Relaxed structures from a DFT study of interstitial Fe in BN (P63/mmc)

They can include metastable forms and reference structures, such as a clean host or a free molecule. Learned potentials proposed many of the starting structures, and made any amorphous part.

A periodic cell (B48FeN48, charge +2), relaxed in HSE06:
97
Lattice="3.7508 -6.4965 6.5286 -7.5016 0 6.5286 -5.001 -8.662 0" pbc="T T T"
Fe -5.002 -8.664 0.012
N -6.234 -7.952 1.564
N -3.767 -7.955 1.565
B -2.478 -7.21 1.581
N -2.5 -5.781 1.607
B -1.244 -5.059 1.608
N -1.248 -3.611 1.608
B 0.002 -2.916 1.578
N 0 -1.428 1.564
B -3.714 -9.409 1.695
B -4.999 -7.181 1.697
N -5.002 -5.766 1.692
B -3.745 -5.049 1.657
N -3.75 -3.613 1.663
B -2.505 -2.899 1.658
N -2.511 -1.453 1.695
B -1.285 -0.744 1.696
B -3.76 -12.26 4.894
N -5.003 -11.545 4.888
N -2.501 -11.55 4.938
B -7.499 -10.108 4.91
B -5.002 -10.102 4.897
B -2.502 -10.1 4.923
N -8.755 -9.383 4.931
N -6.252 -9.382 4.881
N -3.751 -9.383 4.887
N -1.251 -9.382 4.936
B -8.74 -7.939 4.886
B -6.249 -7.94 4.887
B -3.75 -7.939 4.894
B -1.257 -7.94 4.924
N -7.499 -7.218 4.873
N -5 -7.218 4.872
N -2.501 -7.218 4.896
N 0.001 -7.217 4.937
B -7.501 -5.774 4.874
B -4.999 -5.775 4.886
B -2.504 -5.774 4.899
B -0.015 -5.772 4.893
N -6.251 -5.054 4.88
N -3.752 -5.051 4.898
N -1.254 -5.051 4.893
N 1.238 -5.045 4.858
B -6.246 -3.62 4.887
B -3.747 -3.611 4.915
B -1.253 -3.608 4.896
N -5.003 -2.884 4.933
N -2.501 -2.886 4.909
B -4.98 -1.456 4.967
B -3.773 -13.705 8.11
N -3.749 -12.277 8.14
N -8.754 -7.943 8.139
B -7.496 -7.221 8.149
N -7.502 -5.778 8.138
N 0.001 -5.777 8.143
B -6.251 -5.061 8.149
N -6.253 -3.611 8.138
N -6.251 -12.273 8.161
B -7.5 -11.552 8.175
B -5.005 -11.549 8.156
B -2.507 -11.54 8.187
N -9.99 -10.117 8.221
N -7.499 -10.109 8.179
N -5.001 -10.109 8.171
N -2.502 -10.106 8.191
B -8.738 -9.388 8.182
B -6.248 -9.387 8.171
B -3.754 -9.385 8.181
B -1.252 -9.386 8.199
N -6.252 -7.943 8.173
N -3.753 -7.941 8.194
N -1.253 -7.943 8.199
B -5.003 -7.221 8.173
B -2.504 -7.222 8.182
B -0.012 -7.22 8.189
N -5.002 -5.777 8.181
N -2.501 -5.779 8.187
B -3.75 -5.058 8.172
B -1.256 -5.051 8.161
N -3.749 -3.615 8.184
B -4.993 -2.902 8.181
B -7.468 -14.416 11.385
N -6.242 -13.708 11.384
B -6.249 -12.262 11.421
N -5.003 -11.548 11.413
B -5.008 -10.112 11.421
N -3.752 -9.395 11.385
B -3.753 -7.98 11.383
B -5.039 -5.753 11.386
N -8.754 -13.733 11.518
B -8.755 -12.245 11.502
N -7.505 -11.55 11.471
B -7.509 -10.101 11.469
N -6.253 -9.38 11.471
B -6.276 -7.95 11.499
N -4.986 -7.208 11.515
N -2.519 -7.208 11.516

A periodic cell (B48FeN48, charge -2, net moment 2 μB), relaxed in HSE06:
97
Lattice="3.7508 -6.4965 6.5286 -7.5016 0 6.5286 -5.001 -8.662 0" pbc="T T T"
B -5.033 -7.308 1.361
N -5.001 -5.788 1.463
N -2.489 -5.767 1.6
B -3.767 -5.073 1.562
B -1.247 -5.044 1.636
N -3.753 -3.617 1.636
B -2.495 -7.218 1.681
N -1.245 -3.598 1.709
B 0.007 -2.872 1.745
B -3.723 -9.361 1.794
N -3.711 -7.939 1.766
B -2.511 -2.893 1.751
N -2.53 -1.462 1.903
N 0.014 -1.433 1.912
N -6.274 -7.939 2.013
B -1.276 -0.72 2.004
N -2.496 -11.549 4.815
B -8.746 -7.935 4.846
N 1.235 -5.032 4.849
B -5.003 -1.425 4.809
B -3.753 -12.279 4.853
N -5.007 -11.545 4.907
B -7.502 -10.105 4.923
B -5.001 -10.109 4.932
B -2.493 -10.117 4.874
N -8.74 -9.378 4.866
N -3.748 -9.389 4.925
N -1.246 -9.383 4.864
B -6.247 -7.941 4.925
B -3.749 -7.946 4.922
B -1.246 -7.938 4.888
N -7.494 -7.218 4.922
N -4.997 -7.222 4.942
N -2.503 -7.219 4.921
N -0.006 -7.215 4.865
B -7.496 -5.776 4.897
B -5.001 -5.78 4.911
B -2.501 -5.775 4.909
B 0.013 -5.761 4.868
N -6.246 -5.057 4.903
N -3.753 -5.054 4.91
N -1.256 -5.05 4.895
B -6.257 -3.606 4.901
B -3.759 -3.607 4.911
B -1.253 -3.61 4.913
N -4.998 -2.882 4.892
N -2.504 -2.888 4.926
N -6.25 -9.386 4.96
Fe 3.048 -6.792 6.649
N -6.238 -12.262 8.141
B -2.477 -11.562 8.089
B -7.485 -11.537 8.13
B -4.979 -11.547 8.141
N -7.483 -10.093 8.134
N -4.987 -10.098 8.129
N -2.492 -10.104 8.123
B -6.233 -9.37 8.132
B -3.735 -9.377 8.137
N -6.235 -7.926 8.133
N -3.742 -7.932 8.127
B -4.986 -7.202 8.14
B -2.495 -7.209 8.145
N -4.99 -5.759 8.122
N -2.492 -5.765 8.118
B -3.739 -5.039 8.144
N -3.736 -3.593 8.117
N -3.742 -12.275 8.162
N -9.981 -10.097 8.235
B -8.733 -9.37 8.182
B -1.245 -9.384 8.15
N -8.727 -7.931 8.187
N -1.251 -7.938 8.171
B -7.486 -7.204 8.153
N -7.488 -5.76 8.151
B -6.239 -5.035 8.156
B -1.241 -5.047 8.172
N -6.241 -3.59 8.183
B -4.985 -2.872 8.179
B -3.745 -13.721 8.329
B -0.008 -7.22 8.298
N -0.007 -5.774 8.278
N -8.717 -13.68 11.031
B -7.49 -14.416 11.151
B -8.735 -12.279 11.209
N -5.017 -7.219 11.242
N -2.466 -7.197 11.22
N -6.229 -13.703 11.263
B -6.238 -12.265 11.309
N -7.485 -11.541 11.282
B -6.242 -7.933 11.327
N -4.988 -11.548 11.385
B -7.489 -10.106 11.357
B -4.983 -10.099 11.4
N -6.246 -9.387 11.373
N -3.741 -9.394 11.449
B -3.743 -7.902 11.541
B -4.947 -5.741 11.545

A periodic cell (B48FeN48, charge -1, net moment 1 μB), relaxed in HSE06:
97
Lattice="3.7508 -6.4965 6.5286 -7.5016 0 6.5286 -5.001 -8.662 0" pbc="T T T"
Fe -4.981 -8.652 0.04
B -3.741 -9.357 1.645
N -3.759 -3.607 1.64
N -1.252 -3.608 1.646
N -6.254 -7.946 1.741
B -4.979 -7.22 1.661
N -5 -5.759 1.657
N -2.496 -5.766 1.71
B -3.752 -5.051 1.669
B -1.252 -5.052 1.656
B -2.508 -2.891 1.654
B -0.002 -2.885 1.657
N -2.522 -1.456 1.678
N -0.005 -1.444 1.739
B -1.269 -0.734 1.712
B -2.497 -7.214 1.807
N -3.725 -7.921 1.952
N -2.508 -11.537 4.85
N 1.235 -5.039 4.818
B -6.249 -3.619 4.845
N -4.999 -2.898 4.836
B -5.002 -1.451 4.8
B -3.756 -12.261 4.853
N -5.005 -11.541 4.895
B -7.506 -10.102 4.899
B -5.003 -10.098 4.913
B -2.506 -10.098 4.896
N -8.752 -9.384 4.878
N -6.253 -9.381 4.922
N -3.753 -9.376 4.928
N -1.251 -9.379 4.909
B -8.761 -7.933 4.895
B -6.253 -7.937 4.92
B -3.751 -7.934 4.918
B -1.249 -7.937 4.923
N -7.5 -7.218 4.906
N -5.003 -7.216 4.934
N -2.497 -7.214 4.943
N 0.002 -7.213 4.902
B -7.504 -5.778 4.894
B -5.001 -5.776 4.909
B -2.5 -5.773 4.926
B -0.002 -5.767 4.879
N -6.251 -5.06 4.888
N -3.75 -5.055 4.912
N -1.253 -5.048 4.909
B -3.752 -3.612 4.885
B -1.252 -3.604 4.9
N -2.502 -2.887 4.898
N -6.249 -12.273 8.137
B -7.5 -11.551 8.138
B -4.999 -11.55 8.14
N -5.003 -10.105 8.135
N -2.504 -10.106 8.137
B -6.253 -9.383 8.143
B -3.752 -9.384 8.131
B -1.256 -9.383 8.146
N -6.25 -7.939 8.14
N -3.755 -7.941 8.124
N -1.256 -7.94 8.139
B -5.002 -7.216 8.125
B -2.504 -7.22 8.138
N -5.002 -5.773 8.125
N -2.501 -5.777 8.125
B -3.749 -5.053 8.135
B -1.252 -5.055 8.146
B -6.252 -5.047 8.14
N -6.251 -3.604 8.144
N -3.747 -3.611 8.129
B -4.995 -2.878 8.147
B -3.752 -13.719 8.189
N -3.753 -12.275 8.153
B -2.496 -11.553 8.156
N -9.987 -10.109 8.176
N -7.497 -10.108 8.155
B -8.75 -9.385 8.191
N -8.745 -7.939 8.235
B -7.504 -7.22 8.174
B -0.006 -7.222 8.17
N -7.499 -5.773 8.165
N -0.003 -5.776 8.164
N -2.495 -7.245 11.237
N -8.768 -13.698 11.25
B -8.761 -12.268 11.338
N -3.75 -9.405 11.337
B -3.737 -7.959 11.302
N -4.997 -7.216 11.325
B -5.009 -5.753 11.309
N -6.24 -13.705 11.435
B -6.251 -12.28 11.415
N -7.505 -11.546 11.402
N -5 -11.549 11.41
B -7.503 -10.108 11.423
B -5.001 -10.111 11.388
N -6.251 -9.38 11.412
B -6.251 -7.938 11.401
B -7.511 -14.447 11.547

A periodic cell (B48FeN48, charge +2, net moment 4 μB), relaxed in DD-RSH-CAM:
97
Lattice="3.7508 -6.4965 6.5286 -7.5016 0 6.5286 -5.001 -8.662 0" pbc="T T T"
B -1.246 -5.055 1.644
N -3.756 -7.945 1.749
B -2.476 -7.207 1.696
N -2.5 -5.776 1.671
B -3.744 -5.045 1.702
N -3.75 -3.609 1.673
N -1.249 -3.608 1.662
B -2.504 -2.896 1.701
B 0.001 -2.912 1.676
N 0.001 -1.433 1.726
N -6.246 -7.944 1.751
N -5.001 -5.766 1.758
N -2.509 -1.447 1.763
B -3.711 -9.403 1.861
B -5.001 -7.18 1.853
B -1.287 -0.739 1.857
B -3.758 -12.259 4.844
B -8.74 -7.941 4.834
B -0.017 -5.775 4.832
N 1.238 -5.046 4.761
B -6.246 -3.617 4.836
B -4.98 -1.456 4.836
N -5.003 -11.547 4.89
N -2.501 -11.549 4.878
B -7.499 -10.11 4.902
B -5.002 -10.104 4.917
B -2.501 -10.1 4.908
N -8.753 -9.383 4.867
N -6.252 -9.384 4.902
N -3.751 -9.383 4.907
N -1.25 -9.383 4.91
B -6.25 -7.94 4.912
B -3.751 -7.938 4.925
B -1.257 -7.941 4.901
N -7.501 -7.218 4.878
N -5.001 -7.217 4.909
N -2.502 -7.218 4.913
N -0.002 -7.217 4.86
B -7.5 -5.774 4.87
B -5 -5.773 4.909
B -2.504 -5.775 4.911
N -6.252 -5.052 4.882
N -3.752 -5.051 4.915
N -1.254 -5.053 4.887
B -3.747 -3.612 4.902
B -1.253 -3.61 4.898
N -5.002 -2.885 4.867
N -2.501 -2.887 4.909
Fe 3.75 -6.495 6.527
N -6.252 -12.269 8.145
N -5.001 -10.105 8.139
B -6.248 -9.381 8.143
B -3.753 -9.384 8.144
N -6.251 -7.938 8.14
N -3.751 -7.939 8.144
B -5.002 -7.218 8.129
B -2.503 -7.217 8.142
N -7.502 -5.774 8.144
N -5.002 -5.774 8.147
B -6.252 -5.056 8.145
B -3.751 -5.052 8.136
B -3.773 -13.7 8.218
N -3.751 -12.271 8.187
B -7.5 -11.547 8.155
B -5.006 -11.545 8.152
B -2.507 -11.539 8.218
N -7.499 -10.104 8.167
N -2.501 -10.104 8.172
B -8.736 -9.382 8.221
B -1.252 -9.383 8.184
N -8.751 -7.939 8.193
N -1.252 -7.939 8.176
B -7.496 -7.216 8.153
B -0.013 -7.216 8.22
N -2.501 -5.773 8.151
N 0 -5.773 8.187
B -1.254 -5.046 8.152
N -6.252 -3.607 8.176
N -3.75 -3.61 8.164
B -4.995 -2.897 8.21
N -9.991 -10.111 8.293
B -7.465 -14.417 11.197
B -3.752 -7.977 11.2
B -5.042 -5.753 11.192
N -8.754 -13.724 11.328
N -6.243 -13.709 11.291
N -3.752 -9.391 11.296
N -4.996 -7.211 11.304
N -2.507 -7.212 11.303
B -6.249 -12.26 11.353
B -8.754 -12.245 11.377
N -7.504 -11.549 11.391
N -5.002 -11.547 11.381
B -7.507 -10.101 11.41
B -5.009 -10.111 11.351
N -6.253 -9.38 11.383
B -6.276 -7.949 11.358

A periodic cell (B48FeN48, charge +1, net moment 3 μB), relaxed in DD-RSH-CAM:
97
Lattice="3.7508 -6.4965 6.5286 -7.5016 0 6.5286 -5.001 -8.662 0" pbc="T T T"
Fe -5.002 -8.663 0.008
B -2.484 -7.215 1.705
N -5 -5.768 1.732
N -2.499 -5.779 1.674
B -3.746 -5.051 1.693
B -1.246 -5.058 1.652
N -3.75 -3.613 1.668
N -1.25 -3.614 1.67
B -2.503 -2.895 1.689
B 0 -2.907 1.698
N -2.511 -1.451 1.727
B -3.726 -9.401 1.805
N -6.253 -7.943 1.771
N -3.75 -7.943 1.773
B -5.001 -7.194 1.808
N 0 -1.448 1.77
B -1.274 -0.739 1.804
N 1.239 -5.046 4.82
B -4.987 -1.452 4.844
B -3.757 -12.264 4.872
N -5.002 -11.546 4.91
N -2.501 -11.548 4.889
B -7.5 -10.108 4.913
B -5.002 -10.103 4.929
B -2.502 -10.102 4.918
N -8.752 -9.384 4.884
N -6.252 -9.383 4.924
N -3.751 -9.382 4.929
N -1.252 -9.382 4.917
B -8.745 -7.94 4.867
B -6.25 -7.94 4.925
B -3.753 -7.939 4.935
B -1.256 -7.939 4.913
N -7.5 -7.218 4.901
N -5.002 -7.216 4.927
N -2.503 -7.217 4.925
N -0.003 -7.218 4.88
B -7.502 -5.775 4.892
B -5.001 -5.773 4.919
B -2.504 -5.774 4.92
B -0.01 -5.773 4.866
N -6.253 -5.053 4.899
N -3.752 -5.051 4.919
N -1.254 -5.052 4.904
B -6.249 -3.615 4.861
B -3.749 -3.61 4.908
B -1.251 -3.609 4.912
N -5.001 -2.887 4.878
N -2.5 -2.888 4.917
N -6.25 -7.943 8.15
N -3.75 -7.945 8.148
B -5 -7.223 8.139
B -2.502 -7.219 8.149
N -5.003 -5.779 8.145
B -3.752 -5.057 8.145
B -3.766 -13.708 8.23
N -6.253 -12.273 8.158
N -3.751 -12.274 8.196
B -7.501 -11.551 8.163
B -5.004 -11.551 8.166
B -2.503 -11.546 8.213
N -7.499 -10.107 8.171
N -5.001 -10.11 8.155
N -2.501 -10.107 8.176
B -8.743 -9.388 8.209
B -6.248 -9.386 8.155
B -3.752 -9.388 8.156
B -1.251 -9.387 8.182
N -8.75 -7.944 8.194
N -1.254 -7.944 8.173
B -7.497 -7.221 8.162
B -0.009 -7.222 8.207
N -7.5 -5.778 8.158
N -2.501 -5.776 8.15
N -0.001 -5.778 8.19
B -6.25 -5.058 8.156
B -1.252 -5.053 8.161
N -6.252 -3.612 8.185
N -3.75 -3.614 8.165
B -4.996 -2.897 8.202
N -9.993 -10.115 8.254
B -7.479 -14.422 11.27
N -8.753 -13.712 11.305
N -6.243 -13.709 11.347
N -3.753 -9.393 11.342
B -3.752 -7.967 11.267
N -5.003 -7.217 11.301
N -2.501 -7.218 11.303
B -5.027 -5.759 11.269
B -8.754 -12.253 11.376
B -6.249 -12.265 11.385
N -7.503 -11.547 11.405
N -5.002 -11.548 11.407
B -7.506 -10.103 11.422
B -5.007 -10.109 11.381
N -6.254 -9.381 11.4
B -6.268 -7.946 11.369

A periodic cell (B48FeN48, net moment 2 μB), relaxed in DD-RSH-CAM:
97
Lattice="3.7508 -6.4965 6.5286 -7.5016 0 6.5286 -5.001 -8.662 0" pbc="T T T"
N -2.5 -5.774 1.646
B -1.25 -5.051 1.633
N -3.754 -3.607 1.646
N -1.251 -3.608 1.646
B -3.733 -9.393 1.708
N -6.254 -7.938 1.73
N -3.748 -7.938 1.73
B -5.001 -7.197 1.705
B -2.493 -7.214 1.664
N -5.001 -5.756 1.684
B -3.752 -5.047 1.658
B -2.506 -2.888 1.658
B 0.001 -2.894 1.664
N -2.515 -1.451 1.685
N 0.001 -1.446 1.732
B -1.267 -0.73 1.708
N 1.233 -5.043 4.842
B -3.759 -12.267 4.876
N -5.006 -11.544 4.898
N -2.504 -11.547 4.886
B -7.502 -10.105 4.903
B -5.004 -10.102 4.912
B -2.502 -10.104 4.905
N -8.751 -9.382 4.885
N -6.253 -9.382 4.914
N -3.751 -9.383 4.916
N -1.251 -9.381 4.906
B -8.747 -7.936 4.874
B -6.25 -7.939 4.909
B -3.752 -7.94 4.916
B -1.252 -7.938 4.903
N -7.497 -7.217 4.894
N -5 -7.217 4.914
N -2.502 -7.218 4.91
N -0.002 -7.216 4.884
B -7.502 -5.775 4.889
B -5.001 -5.775 4.906
B -2.503 -5.774 4.906
B -0.008 -5.77 4.874
N -6.251 -5.057 4.894
N -3.752 -5.052 4.905
N -1.257 -5.049 4.896
B -6.252 -3.616 4.872
B -3.753 -3.609 4.899
B -1.254 -3.606 4.9
N -5.002 -2.886 4.881
N -2.504 -2.886 4.905
B -4.995 -1.446 4.861
Fe 3.75 -6.495 6.527
N -6.249 -12.271 8.149
N -5 -10.104 8.148
B -6.249 -9.384 8.148
B -3.75 -9.381 8.148
N -6.25 -7.94 8.144
N -3.754 -7.938 8.14
B -5.001 -7.216 8.138
B -2.503 -7.218 8.145
N -7.502 -5.774 8.149
N -5.001 -5.773 8.138
N -2.5 -5.776 8.14
B -6.251 -5.053 8.149
B -3.749 -5.053 8.142
B -3.758 -13.71 8.192
N -3.752 -12.269 8.172
B -7.499 -11.55 8.153
B -5.001 -11.547 8.155
B -2.501 -11.542 8.182
N -9.986 -10.114 8.211
N -7.497 -10.107 8.158
N -2.502 -10.101 8.159
B -8.745 -9.386 8.179
B -1.253 -9.381 8.165
N -8.75 -7.94 8.169
N -1.255 -7.939 8.16
B -7.499 -7.218 8.151
B -0.005 -7.22 8.18
N -0.001 -5.775 8.168
B -1.251 -5.052 8.151
N -6.249 -3.61 8.168
N -3.747 -3.612 8.155
B -4.994 -2.889 8.178
B -7.486 -14.427 11.345
N -8.754 -13.71 11.321
B -3.752 -7.959 11.348
N -5.005 -7.218 11.323
N -2.499 -7.219 11.323
B -5.02 -5.763 11.345
N -6.238 -13.706 11.369
B -8.754 -12.261 11.39
B -6.247 -12.27 11.396
N -7.502 -11.548 11.408
N -5 -11.549 11.409
B -7.504 -10.105 11.421
B -5 -10.109 11.396
N -6.253 -9.384 11.408
N -3.75 -9.401 11.37
B -6.259 -7.943 11.39

A periodic cell (B48FeN48, charge -2), relaxed in DD-RSH-CAM:
97
Lattice="3.7508 -6.4965 6.5286 -7.5016 0 6.5286 -5.001 -8.662 0" pbc="T T T"
B -1.322 -0.764 1.552
B -3.746 -9.385 1.71
N -3.728 -7.926 1.729
B -5.005 -7.219 1.717
B -2.49 -7.21 1.668
N -4.996 -5.766 1.661
N -2.49 -5.764 1.66
B -3.749 -5.051 1.667
B -1.241 -5.033 1.656
N -3.763 -3.617 1.699
N -1.245 -3.597 1.695
B 0.015 -2.869 1.684
N -6.24 -7.926 1.79
B -2.518 -2.885 1.774
N 0.024 -1.44 1.782
N -2.561 -1.479 1.898
N -8.743 -9.379 4.85
B -8.747 -7.938 4.832
B -5.004 -1.428 4.785
B -3.761 -12.27 4.867
N -5.013 -11.538 4.889
N -2.498 -11.543 4.856
B -7.503 -10.1 4.872
B -5.004 -10.101 4.888
B -2.494 -10.109 4.894
N -6.251 -9.382 4.908
N -3.748 -9.383 4.911
N -1.245 -9.378 4.905
B -6.25 -7.943 4.882
B -3.747 -7.942 4.912
B -1.238 -7.932 4.922
N -7.495 -7.22 4.876
N -4.997 -7.223 4.908
N -2.499 -7.216 4.921
N 0.001 -7.208 4.916
B -7.497 -5.779 4.871
B -5.002 -5.781 4.897
B -2.503 -5.771 4.912
B 0.005 -5.756 4.897
N -6.246 -5.065 4.877
N -3.755 -5.054 4.904
N -1.262 -5.045 4.902
N 1.224 -5.023 4.873
B -6.259 -3.614 4.863
B -3.761 -3.605 4.89
B -1.26 -3.602 4.897
N -5.001 -2.886 4.86
N -2.509 -2.883 4.902
Fe 3.213 -6.815 6.466
N -6.236 -12.268 8.139
B -7.484 -11.545 8.134
B -4.988 -11.544 8.147
N -7.487 -10.099 8.137
N -4.995 -10.099 8.143
B -6.241 -9.372 8.143
N -6.24 -7.929 8.148
N -3.747 -7.935 8.144
N -4.988 -5.765 8.138
N -2.49 -5.769 8.148
N -3.733 -3.599 8.13
B -3.731 -13.717 8.208
N -3.745 -12.267 8.167
B -2.494 -11.548 8.171
N -9.979 -10.1 8.171
N -2.503 -10.104 8.163
B -8.738 -9.375 8.153
B -3.746 -9.376 8.158
B -1.255 -9.383 8.204
N -8.733 -7.93 8.164
N -1.264 -7.943 8.209
B -7.488 -7.204 8.157
B -4.989 -7.207 8.161
B -2.499 -7.214 8.182
N -7.489 -5.761 8.16
N 0.01 -5.778 8.207
B -1.232 -5.056 8.162
B -6.235 -5.041 8.161
B -3.737 -5.044 8.156
N -6.235 -3.601 8.165
B -4.986 -2.878 8.154
B -0.008 -7.236 8.292
B -7.491 -14.426 11.225
N -8.723 -13.681 11.186
N -5.003 -7.215 11.236
N -2.465 -7.202 11.198
N -6.233 -13.705 11.308
B -8.736 -12.272 11.303
B -6.242 -12.268 11.351
N -4.993 -11.556 11.391
N -7.486 -11.535 11.357
B -7.485 -10.096 11.416
B -4.982 -10.106 11.406
N -6.241 -9.381 11.43
N -3.741 -9.416 11.392
B -6.228 -7.924 11.437
B -3.74 -7.934 11.518
B -4.988 -5.762 11.528

A periodic cell (B48FeN48, charge +2, net moment 4 μB), relaxed in DD-RSH-CAM:
97
Lattice="3.7508 -6.4965 6.5286 -7.5016 0 6.5286 -5.001 -8.662 0" pbc="T T T"
Fe -5.002 -8.664 0.01
N -6.233 -7.95 1.597
N -3.764 -7.956 1.597
B -2.478 -7.21 1.608
N -2.499 -5.78 1.625
B -1.243 -5.059 1.621
N -1.248 -3.611 1.625
B 0.002 -2.915 1.605
N -0.001 -1.429 1.596
B -3.714 -9.411 1.741
B -4.997 -7.181 1.743
N -5.003 -5.768 1.713
B -3.744 -5.051 1.67
N -3.75 -3.615 1.666
B -2.504 -2.9 1.67
N -2.508 -1.452 1.714
B -1.286 -0.743 1.742
N 1.239 -5.046 4.838
B -3.759 -12.259 4.884
N -5.003 -11.545 4.89
N -2.501 -11.549 4.923
B -7.5 -10.109 4.908
B -5.002 -10.103 4.903
B -2.501 -10.1 4.919
N -8.755 -9.382 4.916
N -6.253 -9.383 4.886
N -3.751 -9.383 4.892
N -1.251 -9.382 4.929
B -8.74 -7.94 4.876
B -6.249 -7.94 4.895
B -3.75 -7.939 4.903
B -1.257 -7.94 4.919
N -7.499 -7.218 4.878
N -5 -7.219 4.88
N -2.501 -7.218 4.901
N 0.001 -7.217 4.921
B -7.501 -5.774 4.877
B -4.998 -5.775 4.892
B -2.504 -5.774 4.902
B -0.016 -5.774 4.882
N -6.25 -5.054 4.883
N -3.751 -5.051 4.901
N -1.254 -5.052 4.894
B -6.246 -3.619 4.876
B -3.747 -3.611 4.911
B -1.252 -3.608 4.898
N -5.003 -2.884 4.918
N -2.501 -2.886 4.909
B -4.981 -1.456 4.938
B -3.773 -13.707 8.137
N -7.501 -5.778 8.145
N -6.25 -12.273 8.163
N -3.749 -12.279 8.156
B -7.499 -11.553 8.175
B -5.004 -11.549 8.161
B -2.509 -11.54 8.198
N -9.991 -10.115 8.239
N -7.5 -10.11 8.179
N -5.002 -10.109 8.169
N -2.502 -10.106 8.19
B -8.737 -9.386 8.193
B -6.249 -9.387 8.169
B -3.754 -9.386 8.178
B -1.252 -9.386 8.197
N -8.754 -7.943 8.154
N -6.253 -7.943 8.17
N -3.754 -7.942 8.189
N -1.252 -7.942 8.195
B -7.496 -7.22 8.154
B -5.004 -7.222 8.167
B -2.504 -7.222 8.176
B -0.011 -7.22 8.198
N -5 -5.778 8.178
N -2.502 -5.779 8.184
N -0.001 -5.777 8.158
B -6.25 -5.062 8.154
B -3.75 -5.056 8.168
B -1.256 -5.051 8.164
N -6.253 -3.612 8.152
N -3.75 -3.613 8.182
B -4.996 -2.902 8.191
B -7.469 -14.415 11.336
B -3.753 -7.979 11.334
B -5.039 -5.752 11.337
N -6.245 -13.709 11.363
B -6.249 -12.261 11.407
N -5.003 -11.548 11.41
B -5.009 -10.112 11.406
N -3.752 -9.391 11.364
N -8.754 -13.731 11.483
B -8.755 -12.245 11.473
N -7.505 -11.549 11.452
B -7.509 -10.101 11.455
N -6.253 -9.381 11.451
B -6.275 -7.95 11.469
N -4.988 -7.207 11.481
N -2.518 -7.208 11.481

A periodic cell (B48FeN48, charge -2, net moment 2 μB), relaxed in DD-RSH-CAM:
97
Lattice="3.7508 -6.4965 6.5286 -7.5016 0 6.5286 -5.001 -8.662 0" pbc="T T T"
B -5.032 -7.294 1.434
N -4.996 -5.782 1.57
N -2.489 -5.77 1.643
B -3.764 -5.069 1.625
B -2.494 -7.223 1.725
B -1.247 -5.046 1.659
N -3.747 -3.612 1.66
N -1.243 -3.598 1.734
N -3.712 -7.94 1.841
B -2.505 -2.891 1.761
B 0.008 -2.871 1.785
B -3.718 -9.362 1.874
N -2.518 -1.454 1.895
N 0.009 -1.433 1.977
N -6.283 -7.941 2.091
B -1.277 -0.714 2.076
B -3.754 -12.276 4.818
N -2.493 -11.552 4.8
N -0.007 -7.212 4.808
B 0.009 -5.759 4.809
N 1.23 -5.029 4.752
B -5.004 -1.424 4.782
N -5.007 -11.545 4.908
B -7.501 -10.103 4.931
B -4.998 -10.107 4.944
B -2.491 -10.119 4.874
N -8.74 -9.378 4.865
N -3.744 -9.389 4.937
N -1.245 -9.385 4.856
B -8.746 -7.934 4.851
B -6.247 -7.939 4.938
B -3.746 -7.944 4.933
B -1.243 -7.938 4.87
N -7.495 -7.217 4.937
N -2.498 -7.218 4.925
B -7.495 -5.776 4.892
B -4.998 -5.783 4.918
B -2.502 -5.774 4.911
N -6.243 -5.061 4.893
N -3.752 -5.052 4.918
N -1.257 -5.049 4.882
B -6.258 -3.611 4.853
B -3.761 -3.605 4.908
B -1.254 -3.609 4.911
N -5.001 -2.882 4.866
N -2.504 -2.885 4.93
N -6.248 -9.386 4.973
N -4.994 -7.224 4.96
Fe 3.05 -6.716 6.651
N -6.24 -12.265 8.143
B -2.474 -11.562 8.15
B -7.489 -11.541 8.131
N -7.484 -10.097 8.136
N -4.984 -10.102 8.128
N -2.49 -10.105 8.14
B -6.232 -9.377 8.126
B -3.733 -9.377 8.138
N -6.237 -7.933 8.12
N -3.742 -7.933 8.118
B -4.989 -7.205 8.134
B -2.494 -7.212 8.14
N -4.993 -5.761 8.113
N -2.494 -5.769 8.109
B -3.743 -5.041 8.14
N -3.74 -3.595 8.117
N -3.741 -12.276 8.206
B -4.981 -11.55 8.156
B -8.734 -9.373 8.198
B -1.243 -9.383 8.162
N -8.728 -7.933 8.201
N -1.245 -7.938 8.167
B -7.485 -7.208 8.152
N -7.492 -5.763 8.154
B -6.241 -5.039 8.161
B -1.246 -5.049 8.173
N -6.244 -3.593 8.204
B -4.989 -2.875 8.197
N -9.979 -10.101 8.27
B -0.006 -7.216 8.295
N -0.008 -5.773 8.286
B -3.75 -13.72 8.378
N -8.713 -13.679 10.98
B -7.487 -14.418 11.116
N -5.025 -7.226 11.148
B -8.731 -12.281 11.191
B -6.244 -7.933 11.241
N -2.465 -7.196 11.169
N -6.229 -13.705 11.26
B -6.24 -12.268 11.304
N -7.485 -11.54 11.278
B -7.487 -10.105 11.339
B -4.982 -10.105 11.34
N -6.244 -9.387 11.322
N -4.99 -11.553 11.367
N -3.741 -9.404 11.351
B -4.961 -5.745 11.43
B -3.745 -7.917 11.472
